CrRuAs2 (Pmc21)

This crystal was modelled from CrFeAs2 (Pmc21; itself made from MnP by substitution) by replacing Fe by Ru.

Structure relaxed by PBEsol in the program VASP. Also run on that structure: SCAN (VASP). Relaxed separately: the machine-learned potential MACE-MPA-0.

Computing times, on virtual CPUs of a shared server
Method | k-points | One run
PBEsol (VASP) | 11×6×6 | 2.2 min on 8 CPUs
SCAN (VASP) | 11×6×6 | 9.1 min on 8 CPUs
MACE-MPA-0 | n/a | under 1 s on 1 CPU
One run is the wall time to compute the 8-atom cell from scratch, at fixed geometry with those k-points, plus any analysis of its bands, orbitals and charges, which differs between methods.

The density of states is a broadened average over interpolated bands, and can be 20% or more from the value at the Fermi level itself. The spins were started parallel, and another order may lie lower.

The crystal is orthorhombic (Pmc21). Its primitive cell in extended XYZ format, in Å:
8
Lattice="3.4442 0 0 0 6.1452 0 0 0 5.5946" pbc="T T T"
Cr 0 0.313 2.839
Cr 0 5.832 0.041
Ru 1.722 2.729 2.747
Ru 1.722 3.416 5.544
As 1.722 5.109 1.707
As 0 4.153 3.897
As 1.722 1.036 4.504
As 0 1.992 1.1

Formation energy (eV/atom): PBEsol gives −0.235, MACE-MPA-0 gives −0.214
Spin moment per atom (μB): PBEsol gives 0.58, SCAN gives 0.72
Volume per atom (Å³): PBEsol gives 14.80, MACE-MPA-0 gives 15.21
Bulk modulus (GPa): MACE-MPA-0 gives 109
Density of states at E_F (states/eV per atom): PBEsol gives 0.72, SCAN gives 0.46

It has no band gap in PBEsol, and the states at the Fermi level are mainly Cr d and Ru d. Local-orbital PBE in the program CP2K has no result, as it failed a test of convergence.

At 0 K, MACE-MPA-0 finds no imaginary vibration in a supercell of 16 atoms.